Computed properties of Cu2CdSnS2Se2 (Pc)

Cu2CdSnS2Se2 was modelled from Cu2CdSnS2Se2 (Fmm2) by rearranging the S and Se atoms into a pattern of space group Pc.

We optimised the atoms and lattice with plane-wave HSE06 in VASP, keeping the symmetry. We then ran G0W0@r2SCAN (VASP) on the result. For comparison we relaxed it with r2SCAN (VASP).

Computing times, on virtual CPUs of a shared Intel Xeon server
Method | k-points | One run
HSE06 (VASP) | 2×2×2 | 8 min on 16 CPUs
r2SCAN (VASP) | 4×4×4 | 5.2 min on 16 CPUs
rMS-RPBEl (VASP) | 4×4×4 | 8.2 min on 8 CPUs
G0W0@r2SCAN (VASP) | 2×2×2 | 34 min on 16 CPUs
evGW0@r2SCAN (VASP) | 2×2×1 | 35 min on 16 CPUs
One run is the wall time to compute the 16-atom cell from scratch, at fixed geometry with those k-points, plus any analysis of its bands, orbitals and charges, which differs between methods. Semilocal runs correct the energies, forces and stresses of HSE06 (VASP) for a coarse k-mesh, and a single run's time leaves them out.

The G0W0@r2SCAN gap is rough, as its basis and k-mesh aren't fully converged. The formation energy's elemental references include the S8 molecule. The HSE06 k-mesh is coarse, which can put its gap about 0.1 eV off.

Property | Method and value
Band gap (eV) | HSE06 gives 0.99, G0W0@r2SCAN gives 0.36, r2SCAN gives 0.13
Formation energy (eV/atom) | HSE06 gives −0.511, r2SCAN gives −0.490
Volume per atom (Å³) | HSE06 gives 23.11, r2SCAN gives 22.83

In HSE06 the valence edge is mainly Cu d and Se p. The self-consistent evGW0@r2SCAN in the program VASP gives a band gap of 0.35 eV.

At 0 K, the machine-learned potential PET-MAD-S 1.6 finds no imaginary vibration in a supercell of 64 atoms.

data_Cu2CdSnS2Se2
_symmetry_space_group_name_H-M 'Pc'
_symmetry_Int_Tables_number 7
_cell_length_a 6.898
_cell_length_b 8.131
_cell_length_c 8.115
_cell_angle_alpha 90
_cell_angle_beta 125.67
_cell_angle_gamma 90
loop_
_atom_site_label
_atom_site_fract_x
_atom_site_fract_y
_atom_site_fract_z
S1 0.7893 0.511 0.395
Se1 0.7979 0.0077 0.9001
Cu1 0.0418 0.0156 0.771
Cu2 0.9994 0.5121 0.2486
S2 0.2513 0.7419 0.3666
Se2 0.2383 0.2539 0.3784
Cd1 0.5199 0.2561 0.2552
Sn1 0.5195 0.7452 0.2637